Relaxed structures from a DFT study of Ru on Si's site in GeSi (F-43m)

They can include metastable forms and reference structures, such as a clean host or a free molecule. Learned potentials proposed many of the starting structures, and made any amorphous part.

A periodic cell (Ge27RuSi26, charge -2), relaxed in r2SCAN:
54
Lattice="-8.3202 0 8.3202 0 8.3202 8.3202 -8.3202 8.3202 0" pbc="T T T"
Ge -5.551 2.798 2.765
Ge -8.298 5.642 2.759
Si -9.667 9.7 4.126
Si -4.143 4.16 4.173
Si -6.859 6.967 4.192
Ge -11.094 5.575 5.542
Ge -2.777 8.303 5.541
Ge -11.088 11.055 5.549
Ge -5.553 5.508 5.577
Ge -8.308 8.314 5.553
Si -9.693 6.94 6.948
Si -4.157 6.923 6.931
Si -6.927 9.726 6.936
Si -9.715 12.487 6.921
Si -6.912 4.1 6.975
Si -12.512 9.701 6.968
Ge -8.324 5.511 8.314
Ge -13.883 5.641 8.335
Ge -11.09 8.315 8.333
Ge -5.546 8.317 8.318
Ge -8.312 11.118 8.326
Ge -11.102 13.85 8.335
Ge -14.014 10.939 8.455
Si -9.703 15.32 9.645
Si -9.661 4.099 9.724
Si -6.934 6.919 9.701
Ru -15.233 9.402 9.721
Si -9.703 9.727 9.711
Si -4.162 9.726 9.699
Si -12.524 12.431 9.685
Si -6.932 12.537 9.706
Si -12.461 6.973 9.778
Ge -16.497 10.937 10.946
Ge -11.067 5.512 11.08
Ge -8.32 8.316 11.09
Ge -2.775 8.321 11.084
Ge -11.081 11.121 11.105
Ge -13.863 13.841 11.094
Ge -13.748 8.418 11.23
Si -15.272 12.429 12.433
Si -9.709 6.925 12.478
Si -6.937 9.725 12.473
Si -9.685 12.548 12.451
Si -12.492 15.264 12.461
Si -12.405 9.74 12.555
Ge -8.337 11.121 13.845
Ge -16.626 13.845 13.846
Ge -5.55 8.319 13.858
Ge -13.852 11.121 13.879
Si -9.791 9.744 15.163
Si -15.314 15.312 15.239
Si -12.505 12.548 15.273
Ge -8.41 8.501 16.527
Ge -11.11 11.121 16.618

A periodic cell (Ge27RuSi26), relaxed in r2SCAN:
54
Lattice="-8.3202 0 8.3202 0 8.3202 8.3202 -8.3202 8.3202 0" pbc="T T T"
Ge -0.008 2.772 2.778
Ge -2.786 5.55 2.771
Si -6.94 6.935 4.145
Si -4.167 4.157 4.153
Si -9.711 9.678 4.165
Ge -2.774 2.777 5.545
Ge -5.547 5.55 5.533
Ge -2.774 8.295 5.546
Ge -5.539 11.07 5.544
Ge -8.319 8.299 5.55
Ge -8.321 13.866 5.552
Si -6.942 4.16 6.92
Si -9.706 6.918 6.932
Si -4.162 6.925 6.935
Si -12.474 9.679 6.928
Si -6.934 9.698 6.931
Si -9.701 12.476 6.938
Ge -5.536 2.777 8.31
Ge -8.319 5.536 8.318
Ge -16.609 8.34 8.349
Ge -11.086 8.301 8.317
Ge -5.547 8.31 8.32
Ge -8.315 11.083 8.322
Ge -2.772 11.071 8.312
Ge -5.539 13.848 8.311
Ge -11.081 13.87 8.319
Si -9.718 4.158 9.691
Si -12.492 6.934 9.692
Si -6.932 6.924 9.706
Si -9.706 9.699 9.703
Si -4.159 9.699 9.707
Ru -15.255 9.765 9.7
Si -12.468 12.476 9.723
Si -6.932 12.479 9.706
Si -9.694 15.252 9.722
Ge -13.899 8.346 11.058
Ge -8.318 8.309 11.091
Ge -11.092 11.07 11.1
Ge -5.55 11.081 11.089
Ge -8.324 13.847 11.102
Ge -13.865 13.857 11.093
Ge -11.1 16.621 11.095
Si -9.705 6.926 12.476
Si -12.48 9.681 12.477
Si -6.932 9.699 12.481
Si -15.239 12.474 12.488
Si -9.707 12.46 12.484
Si -12.48 15.239 12.482
Ge -8.323 11.072 13.87
Ge -11.092 13.847 13.865
Ge -13.866 16.622 13.861
Si -12.476 12.461 15.249
Si -9.706 9.681 15.253
Si -15.243 15.25 15.262

A periodic cell (Ge27RuSi26, charge -4), relaxed in r2SCAN:
54
Lattice="-8.3202 0 8.3202 0 8.3202 8.3202 -8.3202 8.3202 0" pbc="T T T"
Ge -4.666 7.589 3.653
Si -7.107 7.25 3.801
Si -4.244 4.351 4.077
Si -9.742 9.782 4.135
Ge -2.872 2.89 5.447
Ge -5.726 5.686 5.47
Ge -8.407 8.344 5.522
Ge -8.282 2.723 5.691
Si -4.18 7.072 6.789
Si -6.973 9.744 6.892
Si -12.497 9.778 6.898
Si -9.778 12.57 6.862
Si -9.68 6.888 6.956
Si -6.817 4.057 7.076
Ge -2.846 5.654 8.233
Ge -11.113 8.339 8.235
Ge -5.563 8.351 8.29
Ge -8.391 11.139 8.252
Ge -10.952 2.722 8.356
Ge -8.287 5.455 8.351
Ge -13.885 10.803 8.621
Ge -16.274 8.421 8.684
Si -12.854 7.264 9.524
Si -12.482 12.515 9.628
Si -9.71 15.287 9.624
Si -6.943 6.951 9.697
Si -9.748 9.742 9.671
Si -4.158 9.743 9.693
Si -6.984 12.509 9.656
Si -9.565 4.059 9.819
Ru -14.501 9.007 10.448
Ge -11.178 5.689 10.91
Ge -8.35 8.348 11.081
Ge -2.777 8.312 11.077
Ge -16.342 10.806 11.059
Ge -5.572 11.138 11.071
Ge -11.107 11.169 11.072
Ge -13.875 13.848 11.087
Ge -8.41 13.849 11.068
Si -12.907 9.927 12.056
Si -9.854 7.07 12.461
Si -6.946 9.74 12.486
Si -9.672 12.416 12.547
Si -15.339 12.514 12.474
Si -12.483 15.245 12.478
Ge -8.408 5.654 13.793
Ge -11.117 8.691 13.845
Ge -13.895 11.171 13.85
Ge -5.561 8.309 13.868
Ge -11.084 13.836 13.875
Si -12.414 12.414 15.285
Si -15.338 15.282 15.25
Si -9.487 9.512 15.472
Ge -13.891 13.846 16.549

A periodic cell (Ge27RuSi26, charge -3, atomic moments summing to 0.7 μB), relaxed in r2SCAN:
54
Lattice="-8.3202 0 8.3202 0 8.3202 8.3202 -8.3202 8.3202 0" pbc="T T T"
Ge -4.703 7.572 3.619
Si -7.135 7.237 3.844
Si -4.239 4.333 4.084
Si -9.742 9.783 4.139
Ge -2.864 2.892 5.457
Ge -5.726 5.667 5.476
Ge -8.417 8.358 5.54
Ge -8.287 2.741 5.668
Si -4.206 7.047 6.806
Si -12.496 9.78 6.901
Si -6.97 9.752 6.895
Si -9.772 12.567 6.868
Si -9.68 6.889 6.955
Si -6.83 4.056 7.073
Ge -2.842 5.651 8.232
Ge -11.093 8.354 8.223
Ge -8.29 5.463 8.348
Ge -5.57 8.357 8.295
Ge -8.381 11.146 8.258
Ge -10.973 2.741 8.351
Ge -13.88 10.81 8.62
Ge -16.297 8.376 8.663
Si -12.803 7.246 9.5
Si -12.485 12.524 9.632
Si -9.711 15.279 9.644
Si -6.945 6.953 9.696
Si -4.157 9.741 9.693
Si -9.742 9.75 9.671
Si -6.974 12.51 9.664
Si -9.569 4.059 9.807
Ru -14.49 8.984 10.463
Ge -11.171 5.67 10.915
Ge -5.552 5.544 11.089
Ge -2.775 8.32 11.082
Ge -8.344 8.357 11.074
Ge -16.347 10.813 11.069
Ge -5.569 11.134 11.072
Ge -11.095 11.186 11.062
Ge -8.405 13.845 11.072
Si -12.869 9.957 12.09
Si -9.834 7.047 12.436
Si -6.944 9.739 12.486
Si -9.675 12.433 12.543
Si -15.334 12.526 12.47
Si -12.481 15.255 12.48
Ge -8.408 5.651 13.798
Ge -11.138 8.587 13.824
Ge -5.556 8.319 13.87
Ge -13.902 11.189 13.859
Ge -11.086 13.848 13.873
Si -12.418 12.432 15.282
Si -15.318 15.276 15.251
Si -9.537 9.562 15.421
Ge -13.886 13.845 16.555

A periodic cell (Ge64RuSi63, charge -2), relaxed in r2SCAN:
128
Lattice="-11.0936 0 11.0936 0 11.0936 11.0936 -11.0936 11.0936 0" pbc="T T T"
Ge -2.753 5.51 2.76
Ge -8.325 5.567 2.769
Ge -11.076 8.396 2.759
Ge -13.859 11.093 2.774
Si -12.435 12.485 4.121
Si -4.151 4.152 4.163
Si -6.927 6.939 4.167
Si -9.652 9.744 4.171
Ge -5.547 0.001 5.544
Ge -5.545 5.536 5.548
Ge -11.094 5.57 5.539
Ge -13.862 8.332 5.545
Ge -2.766 8.305 5.538
Ge -11.089 11.088 5.542
Ge -13.847 13.846 5.535
Ge -8.322 8.314 5.56
Ge -5.501 11.089 5.593
Si -6.93 4.153 6.942
Si -9.689 6.921 6.949
Si -4.16 6.929 6.934
Si -12.468 9.711 6.938
Si -6.927 9.707 6.94
Si -15.25 12.477 6.937
Si -9.702 12.483 6.927
Si -12.479 15.251 6.929
Ge -8.332 5.511 8.341
Ge -13.868 5.552 8.32
Ge -16.644 8.332 8.325
Ge -11.089 8.309 8.323
Ge -5.556 8.305 8.329
Ge -19.413 11.091 8.324
Ge -13.861 11.089 8.328
Ge -8.322 11.093 8.323
Ge -2.82 11.086 8.275
Ge -16.653 13.846 8.339
Ge -11.086 13.868 8.32
Ge -13.866 16.634 8.323
Si -9.69 4.104 9.744
Si -12.471 6.926 9.717
Si -6.937 6.909 9.71
Si -15.252 9.711 9.72
Si -9.702 9.699 9.712
Si -4.165 9.705 9.701
Si -18.069 12.485 9.749
Si -12.477 12.49 9.711
Si -6.93 12.483 9.707
Si -15.259 15.25 9.709
Si -9.706 15.268 9.709
Si -12.481 18.034 9.706
Ge -11.098 5.51 11.088
Ge -16.649 5.57 11.092
Ge -13.866 8.309 11.099
Ge -8.324 8.298 11.099
Ge -19.431 8.396 11.11
Ge -16.649 11.089 11.099
Ge -11.092 11.092 11.096
Ge -5.545 11.093 11.097
Ge -13.868 13.868 11.102
Ge -8.318 13.873 11.094
Ge -16.657 16.611 11.111
Ge -11.086 16.658 11.102
Ge -13.862 19.423 11.1
Ge -19.562 13.722 11.222
Si -12.466 20.865 12.43
Si -12.438 4.101 12.498
Si -15.24 6.922 12.497
Si -9.706 6.899 12.481
Si -12.476 9.7 12.485
Si -6.936 9.7 12.477
Si -18.027 9.75 12.536
Ru -20.779 12.187 12.5
Si -15.262 12.484 12.486
Si -9.706 12.486 12.481
Si -4.152 12.485 12.476
Si -18.073 15.194 12.462
Si -12.479 15.268 12.482
Si -6.934 15.268 12.482
Si -15.259 18.024 12.469
Si -9.707 18.07 12.481
Ge -22.05 13.722 13.725
Ge -16.633 8.318 13.864
Ge -11.089 8.298 13.863
Ge -13.867 11.093 13.865
Ge -8.322 11.09 13.866
Ge -16.642 13.874 13.879
Ge -11.094 13.873 13.869
Ge -5.546 13.867 13.861
Ge -19.407 16.605 13.875
Ge -13.857 16.664 13.871
Ge -16.638 19.407 13.868
Ge -19.291 11.186 14.005
Si -20.818 15.195 15.212
Si -15.246 15.266 15.248
Si -18.034 18.021 15.246
Si -12.457 18.075 15.233
Si -15.253 20.808 15.246
Si -12.478 6.909 15.25
Si -15.249 9.706 15.26
Si -9.711 9.7 15.251
Si -12.482 12.483 15.256
Si -6.936 12.488 15.251
Si -9.706 15.268 15.253
Si -17.93 12.49 15.353
Ge -11.091 11.093 16.642
Ge -19.402 13.874 16.642
Ge -13.871 13.871 16.644
Ge -8.326 13.867 16.642
Ge -22.171 16.611 16.623
Ge -16.639 16.646 16.642
Ge -19.414 19.406 16.641
Si -12.488 9.705 18.021
Si -15.252 12.476 18.029
Si -9.712 12.485 18.035
Si -18.032 15.267 18.036
Si -12.477 15.268 18.015
Si -20.813 18.023 18.02
Si -15.253 18.04 18.028
Si -18.034 20.807 18.024
Ge -11.089 8.325 19.414
Ge -16.637 13.871 19.411
Ge -11.109 13.877 19.41
Ge -19.411 16.664 19.424
Si -12.579 12.493 20.7
Si -15.264 15.267 20.806
Si -18.049 18.075 20.823
Si -20.85 20.859 20.805
Ge -11.185 11.251 22.081
Ge -13.868 13.876 22.174

A periodic cell (Ge64RuSi63, charge -1, atomic moments summing to 0.6 μB), relaxed in r2SCAN:
128
Lattice="-11.0936 0 11.0936 0 11.0936 11.0936 -11.0936 11.0936 0" pbc="T T T"
Ge -2.767 5.534 2.767
Ge -8.323 5.552 2.771
Ge -11.086 8.351 2.769
Si -12.459 12.475 4.141
Si -4.157 4.158 4.16
Si -6.932 6.936 4.162
Si -9.683 9.721 4.165
Ge -5.546 -0.001 5.546
Ge -5.546 5.543 5.547
Ge -11.093 5.553 5.544
Ge -13.863 8.32 5.545
Ge -2.771 8.314 5.544
Ge -11.09 11.087 5.545
Ge -13.858 13.859 5.54
Ge -11.088 16.629 5.542
Ge -8.32 8.316 5.553
Ge -5.525 11.094 5.568
Si -6.933 4.158 6.936
Si -9.7 6.929 6.938
Si -4.159 6.931 6.934
Si -12.475 9.707 6.935
Si -6.93 9.708 6.934
Si -15.252 12.476 6.935
Si -9.704 12.482 6.929
Si -12.479 15.251 6.933
Ge -13.866 5.545 8.321
Ge -8.326 5.535 8.325
Ge -16.642 8.32 8.323
Ge -11.092 8.313 8.32
Ge -5.55 8.314 8.322
Ge -13.864 11.09 8.323
Ge -8.322 11.091 8.321
Ge -2.796 11.092 8.298
Ge -16.646 13.86 8.329
Ge -11.09 13.865 8.32
Ge -13.864 16.638 8.322
Si -9.703 4.14 9.716
Si -12.476 6.93 9.711
Si -6.935 6.924 9.707
Si -15.253 9.707 9.711
Si -9.705 9.702 9.709
Si -4.16 9.707 9.704
Si -18.046 12.474 9.726
Si -12.479 12.484 9.708
Si -6.932 12.48 9.707
Si -15.253 15.252 9.708
Si -9.707 15.258 9.708
Si -12.479 18.03 9.709
Ge -11.127 0.08 11.053
Ge -11.095 5.531 11.089
Ge -16.642 5.553 11.094
Ge -13.867 8.313 11.094
Ge -8.322 8.309 11.096
Ge -19.418 8.351 11.1
Ge -16.642 11.087 11.097
Ge -11.093 11.091 11.094
Ge -5.546 11.091 11.096
Ge -19.486 13.808 11.144
Ge -13.867 13.864 11.097
Ge -8.319 13.867 11.095
Ge -16.645 16.628 11.099
Ge -11.088 16.646 11.099
Ge -13.863 19.417 11.098
Si -12.466 4.138 12.483
Si -15.249 6.929 12.486
Si -9.706 6.917 12.48
Si -18.026 9.723 12.504
Si -12.478 9.702 12.481
Si -6.934 9.702 12.48
Ru -20.786 12.372 12.492
Si -15.258 12.481 12.483
Si -9.706 12.481 12.481
Si -4.154 12.481 12.477
Si -18.048 15.226 12.474
Si -12.479 15.258 12.48
Si -6.933 15.258 12.482
Si -15.255 18.025 12.478
Si -9.706 18.046 12.481
Si -12.47 20.831 12.463
Ge -22.129 13.808 13.798
Ge -16.636 8.318 13.866
Ge -11.091 8.309 13.865
Ge -19.362 11.135 13.924
Ge -13.866 11.091 13.865
Ge -8.319 11.091 13.867
Ge -16.644 13.865 13.873
Ge -11.092 13.867 13.868
Ge -5.544 13.864 13.864
Ge -19.41 16.624 13.87
Ge -13.864 16.645 13.869
Ge -16.639 19.408 13.869
Ge -13.866 22.182 13.869
Si -20.806 15.228 15.236
Si -12.47 18.043 15.243
Si -12.48 6.924 15.252
Si -15.252 9.708 15.257
Si -9.707 9.702 15.253
Si -17.986 12.475 15.296
Si -12.48 12.48 15.255
Si -6.934 12.484 15.253
Si -15.252 15.254 15.251
Si -9.705 15.257 15.254
Si -18.03 18.021 15.25
Si -15.254 20.8 15.252
Ge -11.091 11.091 16.641
Ge -19.407 13.866 16.638
Ge -13.87 13.864 16.643
Ge -8.322 13.864 16.642
Ge -16.64 16.64 16.641
Ge -19.411 19.408 16.641
Si -12.482 9.707 18.027
Si -15.253 12.473 18.027
Si -9.709 12.481 18.032
Si -18.029 15.255 18.029
Si -12.479 15.256 18.022
Si -20.803 18.025 18.025
Si -15.253 18.03 18.028
Si -18.027 20.8 18.025
Ge -16.637 13.864 19.411
Ge -11.102 13.867 19.413
Ge -19.412 16.645 19.417
Ge -22.183 19.416 19.416
Ge -19.411 22.18 19.412
Si -12.523 12.478 20.756
Si -15.258 15.255 20.802
Si -18.037 18.043 20.811
Si -20.818 20.828 20.806
Ge -13.865 13.867 22.178

A periodic cell (Ge64RuSi63, charge -2), relaxed in r2SCAN:
128
Lattice="-11.0936 0 11.0936 0 11.0936 11.0936 -11.0936 11.0936 0" pbc="T T T"
Ge -0.002 0.027 0.029
Ge -5.543 2.773 2.775
Ge -8.319 5.551 2.776
Ge -11.09 8.333 2.773
Ge -5.544 8.317 2.772
Ge -13.853 11.091 2.774
Ge -8.336 11.109 2.793
Si -12.459 12.487 4.143
Si -4.152 4.159 4.163
Si -6.932 6.936 4.167
Si -9.696 9.705 4.164
Ge -5.547 5.544 5.546
Ge -13.866 8.322 5.548
Ge -2.769 8.317 5.546
Ge -11.091 11.093 5.54
Ge -13.858 13.857 5.541
Ge -8.319 2.774 5.551
Ge -11.094 5.55 5.552
Ge -8.324 8.315 5.56
Ge -16.639 11.092 5.551
Ge -5.545 11.096 5.555
Si -6.931 4.161 6.938
Si -9.699 6.93 6.939
Si -4.158 6.929 6.932
Si -12.477 9.712 6.931
Si -6.93 9.702 6.935
Si -15.25 12.481 6.933
Si -9.704 12.477 6.931
Si -12.481 15.253 6.928
Ge -11.091 2.771 8.331
Ge -13.865 5.547 8.326
Ge -8.324 5.549 8.321
Ge -16.642 8.322 8.324
Ge -11.095 8.319 8.32
Ge -5.545 8.319 8.324
Ge -19.416 11.096 8.337
Ge -13.868 11.092 8.322
Ge -8.32 11.091 8.321
Ge -2.776 11.099 8.323
Ge -16.642 13.86 8.324
Ge -11.094 13.867 8.319
Ge -5.545 13.866 8.322
Ge -13.864 16.638 8.322
Ge -8.319 16.642 8.321
Si -9.698 4.157 9.711
Si -12.476 6.93 9.715
Si -6.932 6.929 9.707
Si -15.261 9.714 9.715
Si -9.705 9.702 9.708
Si -4.157 9.704 9.707
Si -18.043 12.496 9.726
Si -12.481 12.479 9.708
Si -6.934 12.477 9.709
Si -15.257 15.257 9.707
Si -9.707 15.256 9.708
Si -12.483 18.03 9.707
Ge -13.857 2.774 11.095
Ge -8.359 2.772 11.128
Ge -11.094 5.535 11.094
Ge -16.638 5.55 11.095
Ge -19.414 8.335 11.099
Ge -13.871 8.32 11.093
Ge -8.32 8.316 11.096
Ge -16.656 11.096 11.099
Ge -11.095 11.09 11.095
Ge -5.545 11.093 11.096
Ge -13.871 13.868 11.093
Ge -8.319 13.87 11.097
Ge -16.641 16.643 11.1
Ge -11.094 16.645 11.095
Ge -13.873 19.411 11.1
Si -12.457 4.136 12.489
Si -15.246 6.927 12.486
Si -9.704 6.923 12.48
Si -18.038 9.718 12.5
Si -12.482 9.701 12.482
Si -6.933 9.704 12.48
Ru -20.755 12.432 12.456
Si -15.256 12.478 12.48
Si -9.705 12.477 12.48
Si -4.153 12.476 12.48
Si -18.033 15.247 12.469
Si -12.483 15.256 12.479
Si -6.931 15.256 12.483
Si -15.255 18.025 12.473
Si -9.704 18.032 12.48
Si -12.475 20.802 12.469
Ge -22.121 13.799 13.802
Ge -13.855 5.534 13.86
Ge -11.092 8.315 13.868
Ge -13.87 11.09 13.868
Ge -8.319 11.093 13.87
Ge -16.651 13.866 13.865
Ge -11.092 13.87 13.869
Ge -19.411 16.628 13.868
Ge -13.87 16.644 13.869
Ge -16.637 19.413 13.869
Si -20.808 15.231 15.232
Si -12.479 6.924 15.255
Si -15.254 9.703 15.26
Si -9.706 9.704 15.256
Si -18.028 12.472 15.254
Si -12.482 12.477 15.255
Si -6.931 12.48 15.258
Si -15.258 15.25 15.252
Si -9.703 15.257 15.258
Si -18.032 18.024 15.251
Si -12.475 18.032 15.251
Si -15.247 20.806 15.251
Ge -11.094 11.092 16.643
Ge -19.414 13.867 16.632
Ge -13.868 13.867 16.643
Ge -22.178 16.63 16.633
Ge -16.643 16.641 16.64
Ge -19.411 19.415 16.646
Si -12.482 9.705 18.031
Si -15.252 12.474 18.029
Si -9.705 12.476 18.031
Si -18.03 15.249 18.025
Si -12.476 15.25 18.033
Si -20.802 18.022 18.023
Si -15.252 18.025 18.028
Si -18.032 20.807 18.036
Ge -22.18 19.414 19.415
Si -12.475 12.471 20.808
Si -15.25 15.251 20.807
Si -18.033 18.032 20.808
Si -20.814 20.813 20.818

A periodic cell (Ge64RuSi63), relaxed in r2SCAN:
128
Lattice="-11.0936 0 11.0936 0 11.0936 11.0936 -11.0936 11.0936 0" pbc="T T T"
Ge -2.775 2.773 0.001
Ge -8.321 8.319 0.001
Ge -8.32 5.544 2.774
Ge -2.775 5.547 2.773
Ge -5.546 8.319 2.778
Ge -13.864 11.091 2.775
Si -4.158 4.155 4.158
Si -6.932 6.93 4.161
Si -9.713 9.705 4.16
Si -12.48 12.476 4.159
Ge -5.545 5.541 5.548
Ge -13.866 8.318 5.546
Ge -8.315 8.319 5.548
Ge -2.771 8.314 5.545
Ge -11.095 11.094 5.545
Ge -5.549 11.09 5.545
Ge -8.321 13.867 5.547
Ge -0.002 5.547 5.551
Ge -13.869 13.867 5.551
Si -6.935 4.156 6.935
Si -9.711 6.934 6.932
Si -4.161 6.931 6.933
Si -12.479 9.706 6.931
Si -6.932 9.706 6.937
Si -15.254 12.472 6.933
Si -9.71 12.48 6.932
Si -12.479 15.25 6.935
Ge -11.092 2.774 8.319
Ge -13.867 5.544 8.321
Ge -8.32 5.546 8.319
Ge -2.775 5.544 8.32
Ge -16.64 8.318 8.322
Ge -11.096 8.32 8.32
Ge -5.548 8.314 8.324
Ge -0.005 8.319 8.319
Ge -19.411 11.091 8.323
Ge -13.867 11.09 8.32
Ge -8.323 11.095 8.319
Ge -2.772 11.09 8.322
Ge -16.637 13.866 8.319
Ge -11.094 13.865 8.323
Ge -5.546 13.867 8.319
Si -9.711 4.156 9.709
Si -12.479 6.931 9.707
Si -6.938 6.929 9.712
Si -15.255 9.706 9.708
Si -9.706 9.704 9.706
Si -4.164 9.708 9.708
Si -18.029 12.477 9.708
Si -12.48 12.475 9.707
Si -6.932 12.479 9.705
Si -15.253 15.249 9.709
Si -9.704 15.252 9.706
Si -12.479 18.023 9.707
Ge -11.094 5.544 11.092
Ge -13.867 8.319 11.091
Ge -8.322 8.32 11.097
Ge -2.775 8.319 11.088
Ge -22.174 11.105 11.107
Ge -16.642 11.093 11.091
Ge -11.093 11.09 11.095
Ge -5.547 11.097 11.098
Ge -19.43 13.849 11.111
Ge -13.864 13.865 11.094
Ge -8.32 13.864 11.093
Ge -16.637 16.64 11.092
Ge -11.094 16.635 11.094
Ge -5.547 16.638 11.091
Si -12.479 4.157 12.475
Si -15.255 6.933 12.476
Si -9.706 6.927 12.48
Si -18.027 9.706 12.474
Si -12.481 9.704 12.48
Si -6.931 9.705 12.482
Ru -20.804 12.477 12.481
Si -15.256 12.48 12.477
Si -9.707 12.478 12.48
Si -4.158 12.48 12.485
Si -18.028 15.25 12.482
Si -12.481 15.252 12.484
Si -6.933 15.252 12.479
Si -15.252 18.027 12.484
Si -9.708 18.023 12.479
Si -12.48 20.798 12.484
Ge -11.09 8.32 13.864
Ge -19.43 11.106 13.851
Ge -13.868 11.095 13.864
Ge -8.32 11.092 13.868
Ge -22.172 13.851 13.852
Ge -16.64 13.869 13.865
Ge -11.094 13.864 13.868
Ge -5.55 13.865 13.868
Ge -19.412 16.636 13.867
Ge -13.868 16.64 13.87
Ge -16.639 19.412 13.87
Ge -11.094 19.412 13.866
Si -12.476 6.93 15.249
Si -18.029 12.487 15.25
Si -15.25 9.706 15.254
Si -9.706 9.705 15.256
Si -12.482 12.478 15.254
Si -6.932 12.475 15.255
Si -20.796 15.251 15.253
Si -15.255 15.252 15.253
Si -9.708 15.252 15.254
Si -18.028 18.023 15.253
Si -12.478 18.026 15.253
Si -15.25 20.798 15.253
Ge -11.089 11.097 16.64
Ge -13.868 13.867 16.641
Ge -8.319 13.865 16.638
Ge -16.64 16.639 16.641
Ge -11.095 16.638 16.641
Ge -19.411 19.412 16.641
Ge -16.64 22.179 16.641
Si -12.479 9.708 18.023
Si -15.253 12.48 18.027
Si -9.702 12.48 18.03
Si -18.027 15.252 18.026
Si -12.48 15.251 18.029
Si -20.796 18.027 18.028
Si -15.253 18.025 18.028
Si -18.028 20.797 18.03
Ge -19.411 16.64 19.414
Si -12.478 12.488 20.802
Si -15.253 15.25 20.8
Si -18.028 18.027 20.803
Si -20.796 20.798 20.801

A periodic cell (Ge64RuSi63, charge -1, atomic moments summing to 0.5 μB), relaxed in r2SCAN:
128
Lattice="-11.0936 0 11.0936 0 11.0936 11.0936 -11.0936 11.0936 0" pbc="T T T"
Ge -11.086 11.111 0.025
Ge -5.544 2.771 2.773
Ge -8.32 5.549 2.774
Ge -11.095 8.324 2.777
Ge -5.547 8.318 2.77
Ge -13.86 11.091 2.774
Ge -8.345 11.111 2.767
Si -12.467 12.482 4.149
Si -4.154 4.157 4.16
Si -6.931 6.933 4.163
Si -9.702 9.708 4.158
Ge -8.321 2.771 5.55
Ge -5.545 5.543 5.547
Ge -13.867 8.322 5.547
Ge -8.323 8.317 5.55
Ge -2.772 8.32 5.546
Ge -16.641 11.091 5.549
Ge -11.093 11.092 5.542
Ge -5.546 11.093 5.549
Ge -13.861 13.858 5.543
Ge -11.095 5.545 5.551
Si -6.932 4.159 6.937
Si -9.703 6.931 6.934
Si -4.158 6.931 6.933
Si -12.476 9.709 6.932
Si -6.933 9.703 6.931
Si -15.25 12.478 6.932
Si -9.704 12.478 6.928
Si -12.479 15.251 6.929
Ge -11.092 2.771 8.331
Ge -13.866 5.544 8.323
Ge -8.322 5.548 8.32
Ge -16.64 8.322 8.321
Ge -11.093 8.318 8.321
Ge -5.546 8.32 8.321
Ge -19.415 11.094 8.332
Ge -13.867 11.09 8.321
Ge -8.318 11.093 8.318
Ge -2.775 11.093 8.32
Ge -16.64 13.86 8.321
Ge -11.092 13.864 8.318
Ge -13.865 16.637 8.32
Si -9.699 4.156 9.711
Si -12.477 6.928 9.711
Si -6.931 6.929 9.706
Si -15.257 9.709 9.713
Si -9.704 9.704 9.706
Si -4.156 9.703 9.708
Si -18.035 12.487 9.718
Si -12.48 12.478 9.707
Si -6.932 12.479 9.706
Si -15.256 15.252 9.707
Si -9.707 15.254 9.706
Si -12.481 18.028 9.707
Ge -13.859 2.773 11.093
Ge -16.637 5.546 11.092
Ge -11.094 5.537 11.094
Ge -19.411 8.327 11.094
Ge -13.867 8.318 11.094
Ge -8.32 8.316 11.095
Ge -16.648 11.094 11.096
Ge -11.093 11.09 11.095
Ge -5.544 11.093 11.093
Ge -19.436 13.858 11.118
Ge -13.869 13.864 11.094
Ge -8.319 13.868 11.094
Ge -16.639 16.641 11.098
Ge -11.093 16.642 11.095
Ge -13.867 19.412 11.1
Si -12.468 4.146 12.486
Si -15.251 6.929 12.482
Si -9.705 6.924 12.48
Si -18.037 9.716 12.489
Si -12.481 9.704 12.483
Si -6.932 9.705 12.478
Ru -20.782 12.459 12.462
Si -15.257 12.478 12.481
Si -9.705 12.478 12.48
Si -4.154 12.478 12.479
Si -18.029 15.249 12.475
Si -12.481 15.254 12.48
Si -6.931 15.255 12.481
Si -15.252 18.025 12.478
Si -9.706 18.032 12.48
Si -12.475 20.802 12.477
Ge -22.147 13.821 13.825
Ge -13.861 5.541 13.863
Ge -11.092 8.315 13.866
Ge -13.869 11.093 13.869
Ge -8.32 11.091 13.868
Ge -16.648 13.865 13.868
Ge -11.093 13.867 13.868
Ge -19.412 16.63 13.869
Ge -13.869 16.64 13.87
Ge -16.64 19.411 13.867
Si -20.806 15.238 15.242
Si -12.48 6.928 15.255
Si -15.256 9.703 15.255
Si -9.709 9.705 15.256
Si -18.031 12.473 15.25
Si -12.481 12.479 15.256
Si -6.933 12.479 15.255
Si -15.256 15.248 15.252
Si -9.705 15.255 15.256
Si -18.03 18.022 15.252
Si -12.479 18.027 15.254
Si -15.252 20.803 15.251
Ge -11.094 11.093 16.645
Ge -19.412 13.866 16.633
Ge -13.868 13.867 16.644
Ge -22.181 16.635 16.636
Ge -16.642 16.637 16.64
Ge -19.413 19.412 16.642
Si -12.48 9.703 18.031
Si -15.253 12.476 18.027
Si -9.706 12.478 18.033
Si -18.029 15.248 18.025
Si -12.477 15.247 18.032
Si -20.8 18.023 18.026
Si -15.253 18.024 18.027
Si -18.032 20.804 18.033
Ge -16.638 13.866 19.413
Ge -19.411 16.641 19.413
Ge -22.181 19.413 19.415
Si -12.477 12.473 20.805
Si -15.25 15.248 20.804
Si -18.028 18.029 20.804
Si -20.807 20.808 20.813
